Relaxed structures from a DFT study of interstitial K in SiO2 (P3221)

They can include metastable forms and reference structures, such as a clean host or a free molecule. Learned potentials proposed many of the starting structures, and made any amorphous part.

A periodic cell (1 K, 48 O and 24 Si atoms, atomic moments summing to 0.5 μB), relaxed in DD-RSH-CAM:
73
Lattice="-4.9196 -8.521 0 -9.8392 0 0 0 0 -10.8317" pbc="T T T"
Si -8.205 -6.079 -10.803
Si -11.061 -2.211 -10.797
Si -13.453 -6.518 -10.749
O -11.925 -6.315 -10.243
O -4.965 -1.752 -10.233
O -6.922 -5.683 -9.992
O -2.496 -2.54 -9.898
O -9.81 -1.988 -9.851
O -9.384 -6.599 -9.826
O -7.308 -2.677 -9.697
O -4.514 -6.451 -9.422
Si -10.819 -6.408 -9.099
Si -3.84 -2.153 -9.15
Si -5.976 -6.294 -8.852
Si -8.575 -2.177 -8.873
O -6.577 -7.697 -8.395
O -4.313 -3.384 -8.265
O -11.119 -7.705 -8.222
O -10.781 -5.099 -8.206
O -3.564 -0.895 -8.218
O -8.205 -0.851 -8.069
O -8.937 -3.309 -7.828
O -5.972 -5.28 -7.625
Si -7.548 -8.447 -7.373
Si -12.208 -8.367 -7.246
Si -10.04 -4.192 -7.115
Si -5.045 -4.112 -7.056
O -13.097 -7.19 -6.657
O -8.453 -7.385 -6.621
O -11.138 -3.26 -6.434
O -5.935 -3.078 -6.263
O -1.799 -0.717 -6.267
O -3.982 -4.752 -6.052
O -9.296 -5.049 -6.01
O -6.569 -0.592 -6.036
Si -13.403 -6.177 -5.479
Si -1.332 -2.002 -5.454
Si -8.681 -6.382 -5.41
Si -6.171 -1.902 -5.222
O -9.714 -1.777 -4.882
O -4.761 -6.786 -4.638
O -7.311 -6.118 -4.647
O -12.113 -5.979 -4.577
O -9.731 -6.99 -4.388
O -4.817 -1.672 -4.427
O -7.299 -2.364 -4.213
O -2.308 -2.285 -4.231
Si -6.046 -6.501 -3.766
Si -8.77 -2.148 -3.653
Si -11.086 -6.695 -3.588
Si -3.657 -2.065 -3.429
O -11.591 -8.105 -3.029
O -6.332 -7.857 -2.983
O -9.257 -3.53 -3.009
O -5.763 -5.296 -2.781
O -3.985 -3.386 -2.613
O -8.85 -0.963 -2.613
O -10.698 -5.647 -2.412
O -3.445 -0.839 -2.406
Si -12.782 -8.492 -1.8
Si -7.163 -8.48 -1.797
Si -9.919 -4.37 -1.839
Si -4.922 -4.384 -1.792
O -7.813 -7.27 -0.974
O -5.989 -3.539 -0.973
O -10.861 -3.418 -0.984
O -6.974 -1.148 -0.972
K -10.104 -8.085 -0.93
O -4.027 -5.265 -0.822
O -8.784 -4.891 -0.833
O -1.461 -0.879 -0.795
O -13.779 -7.945 -0.556
Si -6.349 -2.288 -0.071

A periodic cell (48 O and 24 Si atoms), relaxed in DD-RSH-CAM:
72
Lattice="-4.9196 -8.521 0 -9.8392 0 0 0 0 -10.8317" pbc="T T T"
Si -13.476 -6.386 -10.818
Si -10.951 -2.11 -10.811
O -12.025 -6.161 -10.215
O -4.703 -1.868 -10.208
O -7.095 -5.971 -10.036
O -9.595 -1.88 -10.02
O -9.551 -6.758 -9.815
O -2.259 -2.512 -9.79
O -4.645 -6.676 -9.623
O -7.128 -2.552 -9.646
Si -10.936 -6.481 -9.099
Si -3.647 -2.231 -9.072
Si -6.052 -6.427 -8.925
Si -8.5 -2.213 -8.921
O -4.091 -3.522 -8.253
O -11.319 -7.757 -8.235
O -6.557 -7.763 -8.23
O -10.802 -5.227 -8.133
O -8.933 -3.442 -8.018
O -3.524 -1.024 -8.04
O -8.329 -0.933 -8
O -5.939 -5.288 -7.82
Si -12.336 -8.429 -7.213
Si -9.983 -4.275 -7.165
Si -2.602 -0.017 -7.23
Si -5.012 -4.189 -7.142
O -13.265 -7.299 -6.595
O -8.461 -7.526 -6.446
O -11.019 -3.317 -6.437
O -5.922 -3.09 -6.444
O -1.702 -0.811 -6.192
O -9.202 -5.087 -6.045
O -4.098 -4.861 -6.022
O -6.625 -0.631 -6.03
Si -3.632 -6.253 -5.414
Si -1.243 -2.109 -5.407
Si -8.647 -6.397 -5.348
Si -6.107 -1.968 -5.338
O -9.628 -1.859 -4.81
O -7.251 -6.094 -4.656
O -12.112 -6.037 -4.617
O -4.712 -1.708 -4.622
O -4.741 -6.812 -4.418
O -9.681 -6.878 -4.237
O -7.155 -2.469 -4.248
O -2.257 -2.479 -4.234
Si -6.115 -6.578 -3.658
Si -8.617 -2.278 -3.656
Si -11.068 -6.558 -3.532
Si -3.666 -2.225 -3.538
O -6.55 -7.951 -2.987
O -9.105 -3.635 -2.995
O -4.185 -3.559 -2.854
O -11.619 -7.869 -2.834
O -5.926 -5.444 -2.569
O -8.562 -1.129 -2.561
O -10.857 -5.447 -2.417
O -3.491 -1.122 -2.409
Si -5.062 -4.362 -1.799
Si -9.9 -4.34 -1.809
Si -7.61 -0.121 -1.789
Si -2.471 -0.074 -1.793
O -13.452 -7.62 -0.997
O -8.212 -7.482 -1.03
O -6.038 -3.388 -1.013
O -10.782 -3.292 -1.019
O -4.085 -5.089 -0.782
O -8.869 -4.993 -0.794
O -6.655 -0.894 -0.783
O -1.487 -0.79 -0.776
Si -8.429 -6.297 -0.005
Si -6.133 -2.172 0
